Relaxed structures: WMoAl10

In WMoAl10, one Al atom in 30 (site 2 of 5) was replaced by Ga, Cd or Pb. All runs used one cell of 36 atoms, in which the atoms and the lattice relaxed.

Ga substituting for Al (site 2 of 5) in WMoAl10 (P312), 1 in 30, relaxed in PBE (VASP):
{"group": "R32", "cell": {"a": 8.515, "c": 26.647}, "sites": [["Al", "3b", 0, 0, 0.5], ["Al", "6c", 0, 0, 0.1663], ["Al", "6c", 0, 0, 0.3332], ["Al", "9d", 0, 0.3344, 0], ["Al", "9e", 0, 0.6667, 0.5], ["Al", "18f", 0.1075, 0.5537, 0.7501], ["Al", "18f", 0.1077, 0.5542, 0.4168], ["Al", "18f", 0.1078, 0.554, 0.0834], ["Ga", "3a", 0, 0, 0], ["Mo", "9e", 0, 0.3331, 0.5], ["W", "9d", 0, 0.6663, 0]]}

Cd substituting for Al (site 2 of 5) in WMoAl10 (P312), 1 in 30, relaxed in PBE (VASP):
{"group": "R32", "cell": {"a": 8.558, "c": 26.693}, "sites": [["Al", "3a", 0, 0, 0], ["Al", "6c", 0, 0, 0.1666], ["Al", "6c", 0, 0, 0.3341], ["Al", "9d", 0, 0.6666, 0], ["Al", "9e", 0, 0.3346, 0.5], ["Al", "18f", 0.1047, 0.5541, 0.2505], ["Al", "18f", 0.1081, 0.5518, 0.5836], ["Al", "18f", 0.1086, 0.5551, 0.9167], ["Cd", "3b", 0, 0, 0.5], ["Mo", "9d", 0, 0.3335, 0], ["W", "9e", 0, 0.6556, 0.5]]}

Pb substituting for Al (site 2 of 5) in WMoAl10 (P312), 1 in 30, relaxed in PBE (VASP):
{"group": "R32", "cell": {"a": 8.601, "c": 26.755}, "sites": [["Al", "3b", 0, 0, 0.5], ["Al", "6c", 0, 0, 0.1665], ["Al", "6c", 0, 0, 0.3334], ["Al", "9d", 0, 0.3435, 0], ["Al", "9e", 0, 0.6656, 0.5], ["Al", "18f", 0.0973, 0.5493, 0.7523], ["Al", "18f", 0.1064, 0.5535, 0.4167], ["Al", "18f", 0.1066, 0.5534, 0.084], ["Mo", "9e", 0, 0.3332, 0.5], ["Pb", "3a", 0, 0, 0], ["W", "9d", 0, 0.6608, 0]]}
